Relaxed structures: CdHe2TiF6

In CdHe2TiF6, every Ti atom was replaced by Sn or Hf. Each began in the structure of CdHe2TiF6, and the atoms and the lattice relaxed within its symmetry.

CdHe2TiF6 (Fm-3m), relaxed in LDA (GPAW):
{"group": "Fm-3m", "cell": {"a": 8.025}, "sites": [["Cd", "4a", 0, 0, 0], ["F", "24e", 0, 0, 0.2693], ["He", "8c", 0.25, 0.25, 0.25], ["Ti", "4b", 0, 0, 0.5]]}

CdHe2TiF6 (Fm-3m), relaxed in HSE06 (our DFT code):
{"group": "Fm-3m", "cell": {"a": 8.205}, "sites": [["Cd", "4a", 0, 0, 0], ["F", "24e", 0, 0, 0.2727], ["He", "8c", 0.25, 0.25, 0.25], ["Ti", "4b", 0, 0, 0.5]]}

CdHe2SnF6 (Fm-3m), relaxed in PBEsol (VASP):
{"group": "Fm-3m", "cell": {"a": 8.391}, "sites": [["Cd", "4a", 0, 0, 0], ["F", "24e", 0, 0, 0.2639], ["He", "8c", 0.25, 0.25, 0.25], ["Sn", "4b", 0, 0, 0.5]]}

CdHe2SnF6 (Fm-3m), relaxed in LDA (GPAW):
{"group": "Fm-3m", "cell": {"a": 8.208}, "sites": [["Cd", "4a", 0, 0, 0], ["F", "24e", 0, 0, 0.2628], ["He", "8c", 0.25, 0.25, 0.25], ["Sn", "4b", 0, 0, 0.5]]}

CdHe2SnF6 (Fm-3m), relaxed in HSE06 (our DFT code):
{"group": "Fm-3m", "cell": {"a": 8.402}, "sites": [["Cd", "4a", 0, 0, 0], ["F", "24e", 0, 0, 0.2658], ["He", "8c", 0.25, 0.25, 0.25], ["Sn", "4b", 0, 0, 0.5]]}

CdHe2HfF6 (Fm-3m), relaxed in PBEsol (VASP):
{"group": "Fm-3m", "cell": {"a": 8.424}, "sites": [["Cd", "4a", 0, 0, 0], ["F", "24e", 0, 0, 0.2639], ["He", "8c", 0.25, 0.25, 0.25], ["Hf", "4b", 0, 0, 0.5]]}

CdHe2HfF6 (Fm-3m), relaxed in LDA (GPAW):
{"group": "Fm-3m", "cell": {"a": 8.287}, "sites": [["Cd", "4a", 0, 0, 0], ["F", "24e", 0, 0, 0.2614], ["He", "8c", 0.25, 0.25, 0.25], ["Hf", "4b", 0, 0, 0.5]]}

CdHe2HfF6 (Fm-3m), relaxed in HSE06 (our DFT code):
{"group": "Fm-3m", "cell": {"a": 8.482}, "sites": [["Cd", "4a", 0, 0, 0], ["F", "24e", 0, 0, 0.2638], ["He", "8c", 0.25, 0.25, 0.25], ["Hf", "4b", 0, 0, 0.5]]}

CdHe2HfF6 (Fm-3m), held on the lattice of CdHe2TiF6, relaxed in r2SCAN (our DFT code):
{"group": "Fm-3m", "cell": {"a": 8.177}, "sites": [["Cd", "4a", 0, 0, 0], ["F", "24e", 0, 0, 0.26], ["He", "8c", 0.25, 0.25, 0.25], ["Hf", "4b", 0, 0, 0.5]]}

CdHe2HfF6 (Fm-3m), held on the lattice of CdHe2TiF6, relaxed in PBEsol (VASP):
{"group": "Fm-3m", "cell": {"a": 8.185}, "sites": [["Cd", "4a", 0, 0, 0], ["F", "24e", 0, 0, 0.2611], ["He", "8c", 0.25, 0.25, 0.25], ["Hf", "4b", 0, 0, 0.5]]}

CdHe2HfF6 (Fm-3m), held on the lattice of CdHe2TiF6, relaxed in LDA (GPAW):
{"group": "Fm-3m", "cell": {"a": 8.025}, "sites": [["Cd", "4a", 0, 0, 0], ["F", "24e", 0, 0, 0.2586], ["He", "8c", 0.25, 0.25, 0.25], ["Hf", "4b", 0, 0, 0.5]]}

CdHe2HfF6 (Fm-3m), held on the lattice of CdHe2TiF6, relaxed in HSE06 (our DFT code):
{"group": "Fm-3m", "cell": {"a": 8.206}, "sites": [["Cd", "4a", 0, 0, 0], ["F", "24e", 0, 0, 0.2605], ["He", "8c", 0.25, 0.25, 0.25], ["Hf", "4b", 0, 0, 0.5]]}
